Relaxed structures: In2Ga4AlP7

A uniaxial stress strained In2Ga4AlP7 along [100]. Positive strain is tensile. Indices refer to the conventional cell of the ordered crystal (Imm2). On the tetragonal axes of the simpler crystal in which Al and Ga aren't told apart, [100] is of the type <100>. The atoms and the rest of the lattice relaxed, so that the only stress is the imposed one.

In2Ga4AlP7 (Imm2), relaxed in r2SCAN:
{"group": "Imm2", "cell": {"a": 3.94, "b": 3.942, "c": 39.259}, "sites": [["Al", "2a", 0, 0, 0.8636], ["Ga", "2a", 0, 0, 0.0001], ["Ga", "2a", 0, 0, 0.1363], ["Ga", "2a", 0, 0, 0.432], ["Ga", "2a", 0, 0, 0.5681], ["In", "2a", 0, 0, 0.2897], ["In", "2a", 0, 0, 0.7101], ["P", "2b", 0, 0.5, 0.1022], ["P", "2b", 0, 0.5, 0.2499], ["P", "2b", 0, 0.5, 0.3978], ["P", "2b", 0, 0.5, 0.5341], ["P", "2b", 0, 0.5, 0.67], ["P", "2b", 0, 0.5, 0.83], ["P", "2b", 0, 0.5, 0.9661]]}

In2Ga4AlP7 (Imm2), -2% uniaxial strain along [100], relaxed in r2SCAN:
{"group": "Imm2", "cell": {"a": 3.861, "b": 3.944, "c": 39.61}, "sites": [["Al", "2b", 0, 0.5, 0.8634], ["Ga", "2b", 0, 0.5, 0.1361], ["Ga", "2b", 0, 0.5, 0.4318], ["Ga", "2b", 0, 0.5, 0.568], ["Ga", "2b", 0, 0.5, 0.9999], ["In", "2b", 0, 0.5, 0.2894], ["In", "2b", 0, 0.5, 0.7099], ["P", "2a", 0, 0, 0.1024], ["P", "2a", 0, 0, 0.2502], ["P", "2a", 0, 0, 0.398], ["P", "2a", 0, 0, 0.5343], ["P", "2a", 0, 0, 0.6702], ["P", "2a", 0, 0, 0.8302], ["P", "2a", 0, 0, 0.9663]]}

In2Ga4AlP7 (Imm2), -2% uniaxial strain along [100], relaxed in PBEsol:
{"group": "Imm2", "cell": {"a": 3.851, "b": 3.934, "c": 39.474}, "sites": [["Al", "2a", 0, 0, 0.8633], ["Ga", "2a", 0, 0, 0.1362], ["Ga", "2a", 0, 0, 0.4318], ["Ga", "2a", 0, 0, 0.568], ["Ga", "2a", 0, 0, 0.9999], ["In", "2a", 0, 0, 0.2893], ["In", "2a", 0, 0, 0.7099], ["P", "2b", 0, 0.5, 0.1025], ["P", "2b", 0, 0.5, 0.2501], ["P", "2b", 0, 0.5, 0.3981], ["P", "2b", 0, 0.5, 0.5344], ["P", "2b", 0, 0.5, 0.6703], ["P", "2b", 0, 0.5, 0.83], ["P", "2b", 0, 0.5, 0.9663]]}

In2Ga4AlP7 (Imm2), -1% uniaxial strain along [100], relaxed in r2SCAN:
{"group": "Imm2", "cell": {"a": 3.9, "b": 3.943, "c": 39.436}, "sites": [["Al", "2a", 0, 0, 0.8635], ["Ga", "2a", 0, 0, 0.1362], ["Ga", "2a", 0, 0, 0.4319], ["Ga", "2a", 0, 0, 0.568], ["Ga", "2a", 0, 0, 0], ["In", "2a", 0, 0, 0.2896], ["In", "2a", 0, 0, 0.71], ["P", "2b", 0, 0.5, 0.1023], ["P", "2b", 0, 0.5, 0.25], ["P", "2b", 0, 0.5, 0.3979], ["P", "2b", 0, 0.5, 0.5342], ["P", "2b", 0, 0.5, 0.6701], ["P", "2b", 0, 0.5, 0.8301], ["P", "2b", 0, 0.5, 0.9662]]}

In2Ga4AlP7 (Imm2), -1% uniaxial strain along [100], relaxed in PBEsol:
{"group": "Imm2", "cell": {"a": 3.89, "b": 3.933, "c": 39.293}, "sites": [["Al", "2b", 0, 0.5, 0.8634], ["Ga", "2b", 0, 0.5, 0.1363], ["Ga", "2b", 0, 0.5, 0.4319], ["Ga", "2b", 0, 0.5, 0.5681], ["Ga", "2b", 0, 0.5, 0], ["In", "2b", 0, 0.5, 0.2894], ["In", "2b", 0, 0.5, 0.71], ["P", "2a", 0, 0, 0.1024], ["P", "2a", 0, 0, 0.25], ["P", "2a", 0, 0, 0.3979], ["P", "2a", 0, 0, 0.5343], ["P", "2a", 0, 0, 0.6702], ["P", "2a", 0, 0, 0.8299], ["P", "2a", 0, 0, 0.9662]]}

In2Ga4AlP7 (Imm2), +1% uniaxial strain along [100], relaxed in r2SCAN:
{"group": "Imm2", "cell": {"a": 3.942, "b": 3.979, "c": 39.08}, "sites": [["Al", "2a", 0, 0, 0.1363], ["Ga", "2a", 0, 0, 0.4318], ["Ga", "2a", 0, 0, 0.568], ["Ga", "2a", 0, 0, 0.8636], ["Ga", "2a", 0, 0, 0.9999], ["In", "2a", 0, 0, 0.2897], ["In", "2a", 0, 0, 0.7102], ["P", "2b", 0, 0.5, 0.1024], ["P", "2b", 0, 0.5, 0.2502], ["P", "2b", 0, 0.5, 0.3979], ["P", "2b", 0, 0.5, 0.534], ["P", "2b", 0, 0.5, 0.6701], ["P", "2b", 0, 0.5, 0.8301], ["P", "2b", 0, 0.5, 0.966]]}

In2Ga4AlP7 (Imm2), +1% uniaxial strain along [100], relaxed in PBEsol:
{"group": "Imm2", "cell": {"a": 3.931, "b": 3.969, "c": 38.923}, "sites": [["Al", "2a", 0, 0, 0.1364], ["Ga", "2a", 0, 0, 0.4317], ["Ga", "2a", 0, 0, 0.568], ["Ga", "2a", 0, 0, 0.8635], ["Ga", "2a", 0, 0, 0.9998], ["In", "2a", 0, 0, 0.2897], ["In", "2a", 0, 0, 0.7103], ["P", "2b", 0, 0.5, 0.1024], ["P", "2b", 0, 0.5, 0.2502], ["P", "2b", 0, 0.5, 0.3978], ["P", "2b", 0, 0.5, 0.534], ["P", "2b", 0, 0.5, 0.6703], ["P", "2b", 0, 0.5, 0.83], ["P", "2b", 0, 0.5, 0.9659]]}

In2Ga4AlP7 (Imm2), +2% uniaxial strain along [100], relaxed in r2SCAN:
{"group": "Imm2", "cell": {"a": 3.941, "b": 4.019, "c": 38.897}, "sites": [["Al", "2b", 0, 0.5, 0.1362], ["Ga", "2b", 0, 0.5, 0.4317], ["Ga", "2b", 0, 0.5, 0.5679], ["Ga", "2b", 0, 0.5, 0.8635], ["Ga", "2b", 0, 0.5, 0.9998], ["In", "2b", 0, 0.5, 0.2896], ["In", "2b", 0, 0.5, 0.71], ["P", "2a", 0, 0, 0.1025], ["P", "2a", 0, 0, 0.2503], ["P", "2a", 0, 0, 0.398], ["P", "2a", 0, 0, 0.5341], ["P", "2a", 0, 0, 0.6702], ["P", "2a", 0, 0, 0.8302], ["P", "2a", 0, 0, 0.9661]]}

In2Ga4AlP7 (Imm2), +2% uniaxial strain along [100], relaxed in PBEsol:
{"group": "Imm2", "cell": {"a": 3.931, "b": 4.008, "c": 38.732}, "sites": [["Al", "2a", 0, 0, 0.1363], ["Ga", "2a", 0, 0, 0.4316], ["Ga", "2a", 0, 0, 0.5679], ["Ga", "2a", 0, 0, 0.8634], ["Ga", "2a", 0, 0, 0.9997], ["In", "2a", 0, 0, 0.2896], ["In", "2a", 0, 0, 0.7101], ["P", "2b", 0, 0.5, 0.1025], ["P", "2b", 0, 0.5, 0.2503], ["P", "2b", 0, 0.5, 0.3979], ["P", "2b", 0, 0.5, 0.5341], ["P", "2b", 0, 0.5, 0.6704], ["P", "2b", 0, 0.5, 0.8301], ["P", "2b", 0, 0.5, 0.966]]}

In2Ga4AlP7 (Imm2), +2% uniaxial strain along [100], other dimensions held, relaxed in r2SCAN:
{"group": "Imm2", "cell": {"a": 3.942, "b": 4.019, "c": 39.259}, "sites": [["Al", "2b", 0, 0.5, 0.1363], ["Ga", "2b", 0, 0.5, 0.4317], ["Ga", "2b", 0, 0.5, 0.5679], ["Ga", "2b", 0, 0.5, 0.8635], ["Ga", "2b", 0, 0.5, 0.9998], ["In", "2b", 0, 0.5, 0.2896], ["In", "2b", 0, 0.5, 0.7101], ["P", "2a", 0, 0, 0.1025], ["P", "2a", 0, 0, 0.2503], ["P", "2a", 0, 0, 0.3979], ["P", "2a", 0, 0, 0.5341], ["P", "2a", 0, 0, 0.6703], ["P", "2a", 0, 0, 0.8301], ["P", "2a", 0, 0, 0.966]]}

In2Ga4AlP7 (Imm2), +2% uniaxial strain along [100], other dimensions held, relaxed in PBEsol:
{"group": "Imm2", "cell": {"a": 3.932, "b": 4.008, "c": 39.11}, "sites": [["Al", "2a", 0, 0, 0.1363], ["Ga", "2a", 0, 0, 0.4316], ["Ga", "2a", 0, 0, 0.5679], ["Ga", "2a", 0, 0, 0.8634], ["Ga", "2a", 0, 0, 0.9997], ["In", "2a", 0, 0, 0.2895], ["In", "2a", 0, 0, 0.7102], ["P", "2b", 0, 0.5, 0.1025], ["P", "2b", 0, 0.5, 0.2503], ["P", "2b", 0, 0.5, 0.3979], ["P", "2b", 0, 0.5, 0.5341], ["P", "2b", 0, 0.5, 0.6705], ["P", "2b", 0, 0.5, 0.83], ["P", "2b", 0, 0.5, 0.966]]}
